Crystal record: Y2Sc5N7 (Immm)

The starting structure is that of ScN (Fm-3m), with 2/7 of the Sc replaced by Y in one ordered arrangement.

The geometry is from PBEsol (VASP, 520 eV cutoff) under symmetry constraints. Values from the machine-learned potential MACE-MPA-0 follow a separate relaxation.

Computing times, on virtual CPUs of a shared server
Method | k-points | One run
PBEsol (VASP) | 9×9×9 | 5 min on 12 CPUs
MACE-MPA-0 | n/a | under 1 s on 1 CPU
One run is the wall time to compute the 14-atom cell from scratch, at fixed geometry with those k-points, plus any analysis of its bands, orbitals and charges, which differs between methods.

The density of states is a broadened average over interpolated bands, and can be 20% or more from the value at the Fermi level itself. The k-mesh alone can make changes of about 3% in the density of states, so its trend here is hardly resolved.

The crystal is orthorhombic (Immm). Its primitive cell in fractional coordinates:
a, b, c = 3.238, 4.606, 11.707 Å; α, β, γ = 101.35°, 97.95°, 90°
N 0.8586 0.3586 0.7173
N 0.7185 0.2185 0.437
N 0.5677 0.0677 0.1353
N 0.4323 0.9323 0.8647
N 0.2815 0.7815 0.563
N 0.1414 0.6414 0.2827
N 0 0.5 0
Sc 0 0 0
Sc 0.7148 0.7148 0.4296
Sc 0.5693 0.5693 0.1385
Sc 0.4307 0.4307 0.8615
Sc 0.2852 0.2852 0.5704
Y 0.8577 0.8577 0.7154
Y 0.1423 0.1423 0.2846

Method | Formation energy (eV/atom) | Volume per atom (Å³) | Bulk modulus (GPa) | Density of states within 0.4 eV of E_F (states/eV per atom)
PBEsol | −1.981 | 12.11 | n/a | 0.04
MACE-MPA-0 | −1.848 | 12.54 | 184 | n/a

It has no band gap in PBEsol, and the states at the Fermi level are mainly N p and Sc d.

At 0 K, MACE-MPA-0 finds no imaginary vibration in a supercell of 56 atoms.